Tetragonal ScCo4Sn2Ge4 from first principles

The starting structure is a calculated one from the Open Quantum Materials Database.

How was it computed?
r2SCAN: meta-GGA DFT (our DFT code), gave the structure
HSE06: hybrid DFT (our DFT code), at the r2SCAN geometry
PBEsol: plane-wave DFT (our DFT code), relaxed for itself

Computing times, on virtual CPUs of a shared Intel Xeon server
Method | k-points | One run
r2SCAN (our DFT code) | 6×6×6 | 2.5 min on 1 CPU
r2SCAN (VASP) | 6×6×6 | not given
PBEsol (our DFT code) | 6×6×6 | 86 s on 1 CPU
r2SCAN+rVV10 (our DFT code) | 6×6×6 | 1.8 min on 1 CPU
HSE06 (our DFT code) | 6×6×6 | 2.9 min on 8 CPUs
HSEsol (our DFT code) | 6×6×6 | 2.5 min on 8 CPUs
One run is the wall time to compute the 11-atom cell from scratch, at fixed geometry with those k-points, plus any analysis of its bands, orbitals and charges, which differs between methods.

The properties listed below are for a state with no moment on Co. HSE06 tends to make a metal's bands too wide and its moments too large, so a GGA is often nearer to measurement. The density of states is a broadened average over interpolated bands, and can be 20% or more from the value at the Fermi level itself.

Where are the atoms?
The crystal is tetragonal (I-42m). Its primitive cell in POSCAR format:
ScCo4Sn2Ge4
1.0
-3.2428 3.2428 4.1539
3.2428 -3.2428 4.1539
3.2428 3.2428 -4.1539
Sc Co Ge Sn
1 4 4 2
Direct
0 0 0
0.5828 0.5828 0.3423
0.4172 0.7595 0
0.2405 0.2405 0.6577
0.7595 0.4172 0
0.8714 0.8714 0.337
0.1286 0.4656 0
0.5344 0.5344 0.663
0.4656 0.1286 0
0.5 0 0.5
0 0.5 0.5

What does the calculation predict?
Formation energy (eV/atom): r2SCAN gives −0.179, PBEsol gives −0.360
Volume per atom (Å³): r2SCAN gives 15.88, PBEsol gives 15.68
Bulk modulus (GPa): PBEsol gives 139
Density of states within 0.4 eV of E_F (states/eV per atom): r2SCAN gives 0.49, HSE06 gives 0.34, PBEsol gives 0.54
Shear modulus (GPa): PBEsol gives 63
Debye temperature from elasticity (K): PBEsol gives 379

It has no band gap in r2SCAN. It has none in HSE06 or HSEsol either.

What is known of its stability?
At 0 K, PBEsol finds no imaginary vibration at the zone centre.